Relaxed structures: NaPb2LaTi4O12

In NaPb2LaTi4O12, every Pb atom was replaced by Ca or Ba. Each began in the structure of NaPb2LaTi4O12, and the atoms and the lattice relaxed within its symmetry.

NaBa2LaTi4O12 (P-42m), held on the lattice of NaPb2LaTi4O12, relaxed in PBE:
{"group": "P-42m", "cell": {"a": 5.539, "c": 7.921}, "sites": [["Ba", "1b", 0.5, 0.5, 0.5], ["Ba", "1c", 0, 0, 0.5], ["La", "1a", 0, 0, 0], ["Na", "1d", 0.5, 0.5, 0], ["O", "2e", 0, 0.5, 0], ["O", "2f", 0, 0.5, 0.5], ["O", "4n", 0.2442, 0.2442, 0.2392], ["O", "4n", 0.2451, 0.2451, 0.7607], ["Ti", "4m", 0, 0.5, 0.243]]}
